Relaxed structures: TaMoCo5Pt

The amount of Zr in TaMoCo5Pt was varied, by putting it in place of one Ta atom in cells of 48 and 32 atoms. In each cell the atoms and the lattice relaxed.

Zr substituting for Ta in TaMoCo5Pt (Amm2), 16.7% Zr, spin-polarized, relaxed in PBEsol:
{"group": "Imm2", "cell": {"a": 8.29, "b": 15.783, "c": 8.878}, "sites": [["Co", "2a", 0, 0, 0.4131], ["Co", "2b", 0, 0.5, 0.9137], ["Co", "4d", 0, 0.0841, 0.6658], ["Co", "4d", 0, 0.0845, 0.1715], ["Co", "4d", 0, 0.1689, 0.9125], ["Co", "4d", 0, 0.2492, 0.1693], ["Co", "4d", 0, 0.2509, 0.6686], ["Co", "4d", 0, 0.3327, 0.4135], ["Co", "4d", 0, 0.4152, 0.6694], ["Co", "4d", 0, 0.4173, 0.1687], ["Co", "8e", 0.2463, 0.4103, 0.3325], ["Co", "8e", 0.2494, 0.2539, 0.3326], ["Co", "8e", 0.2496, 0.421, 0.8341], ["Mo", "4c", 0.2493, 0, 0.586], ["Mo", "8e", 0.2491, 0.1662, 0.0837], ["Pt", "4c", 0.2475, 0.5, 0.5938], ["Pt", "8e", 0.2493, 0.3329, 0.091], ["Ta", "2b", 0, 0.5, 0.4065], ["Ta", "4d", 0, 0.1664, 0.407], ["Ta", "4d", 0, 0.3332, 0.9064], ["Zr", "2a", 0, 0, 0.9066]]}

Zr substituting for Ta in TaMoCo5Pt (Amm2), 25% Zr, spin-polarized, relaxed in PBEsol:
{"group": "Cmm2", "cell": {"a": 8.3, "b": 10.53, "c": 8.886}, "sites": [["Co", "2a", 0, 0, 0.8364], ["Co", "2b", 0, 0.5, 0.8371], ["Co", "4e", 0, 0.1239, 0.5818], ["Co", "4e", 0, 0.1266, 0.0801], ["Co", "4e", 0, 0.2475, 0.3369], ["Co", "4e", 0, 0.3733, 0.0784], ["Co", "4e", 0, 0.3743, 0.5844], ["Co", "8f", 0.2469, 0.1335, 0.4179], ["Co", "8f", 0.2497, 0.1185, 0.9162], ["Mo", "4c", 0.25, 0.25, 0.1665], ["Mo", "4d", 0.2493, 0.5, 0.6646], ["Pt", "4c", 0.25, 0.25, 0.6595], ["Pt", "4d", 0.2476, 0, 0.1562], ["Ta", "2a", 0, 0, 0.3434], ["Ta", "4e", 0, 0.2502, 0.8433], ["Zr", "2b", 0, 0.5, 0.343]]}
